Monoclinic LaBr2Cl from first principles

This crystal was modelled from LaCl3 (P63/m) by replacing 66.7% of the Cl by Br in an ordered pattern.

Method
Our DFT code relaxed the cell in PBEsol, with our DFT code's soft PAW datasets, plane waves to 420 eV, Gaussian smearing of 0.02 eV. That geometry also served for the hybrid HSE06@PBE (GPAW). A copy was also relaxed with r2SCAN+D3(BJ)-ATM (our DFT code).

Computing times, on virtual CPUs of a shared Intel Xeon (Granite Rapids) server
Method | k-points | One run
PBEsol (our DFT code) | 4×4×6 | 1.7 min on 1 CPU
r2SCAN+D3(BJ)-ATM (our DFT code) | 4×4×6 | 56 s on 1 CPU
HSE06@PBE (GPAW) | 2×2×3 | not given
One run is the wall time to compute the 8-atom cell from scratch, at fixed geometry with those k-points, plus any analysis of its bands, orbitals and charges, which differs between methods.

The formation energy's elemental references include the Br2 molecule.

Properties
Band gap (eV): PBEsol gives 3.28, HSE06@PBE gives 5.73, r2SCAN+D3(BJ)-ATM gives 3.74
Formation energy (eV/atom): PBEsol gives −2.303, r2SCAN+D3(BJ)-ATM gives −2.626
Volume per atom (Å³): PBEsol gives 28.68, r2SCAN+D3(BJ)-ATM gives 29.52
Mean static permittivity: PBEsol gives 9.6, r2SCAN+D3(BJ)-ATM gives 9.4
Bulk modulus (GPa): PBEsol gives 33

In PBEsol the valence edge is mainly Br p; the conduction edge is mainly La f. The machine-learned potential PET-OMAD-S has no result, as it relaxes the crystal to another structure.

Stability
At 0 K, PBEsol finds no imaginary vibration at the zone centre. Its PBEsol energy of mixing from LaCl3 and LaBr3 in the P63/m structure is +4 meV/atom.

Structure
The crystal is monoclinic, Pm (No. 6), with a = 7.636 Å, b = 4.401 Å, c = 7.799 Å, β = 118.9°. Its sites are Cl 1a (0.594, 0, 0.678), 1a (0.091, 0, 0.410); Br 1b (0.910, 1/2, 0.622), 1b (0.375, 1/2, 0.291), 1a (0.303, 0, 0.918), 1b (0.719, 1/2, 0.083); La 1a (0.672, 0, 0.334), 1b (0.336, 1/2, 0.663).